Computed properties of Ti5RuAlC3 (R3m)

The starting structure is that of Ti5Al2C3 (R-3m), with 1/2 of the Al replaced by Ru in one ordered arrangement.

Method
VASP relaxed the cell in LDA, with PBE PAW potentials (C, Al, Ti_sv, Ru_pv), a 520 eV cutoff, Gaussian smearing of 0.1 eV. A copy was also relaxed with the machine-learned potential MACE-MPA-0 and r2SCAN (VASP).

Computing times, on virtual CPUs of a shared server
Method | k-points | One run
LDA (VASP) | 11×11×11 | 2.6 min on 8 CPUs
r2SCAN (VASP) | 11×11×11 | 4.2 min on 16 CPUs
MACE-MPA-0 | n/a | under 1 s on 1 CPU
One run is the wall time to compute the 10-atom cell from scratch, at fixed geometry with those k-points, plus any analysis of its bands, orbitals and charges, which differs between methods.

The density of states is a broadened average over interpolated bands, and can be 20% or more from the value at the Fermi level itself. The formation energy's elemental references include diamond-cubic C.

Structure
The crystal is trigonal (R3m). Its primitive cell in extended XYZ format, in Å:
10
Lattice="0 -1.4977 2.594 0 -1.4977 -2.594 15.5642 1.4977 -0.8647" pbc="T T T"
C 9.143 -1.498 -0.865
C 6.594 0 0
C 15.443 -1.498 -0.865
Al 3.256 -1.498 0.865
Ti 7.87 0 -1.729
Ti 5.514 -1.498 -0.865
Ti 1.014 -1.498 -0.865
Ti 14.245 0 0
Ti 10.262 0 0
Ru 12.262 0 -1.729

Properties
Property | LDA | MACE-MPA-0 | r2SCAN
Formation energy (eV/atom) | −0.751 | −0.722 | n/a
Volume per atom (Å³) | 12.09 | 12.68 | 12.64
Bulk modulus (GPa) | n/a | 173 | n/a
Density of states at E_F (states/eV per atom) | 0.43 | n/a | 0.42

It has no band gap in LDA, and the states at the Fermi level are mainly Ti d.

Stability
At 0 K, MACE-MPA-0 finds no imaginary vibration in a supercell of 40 atoms.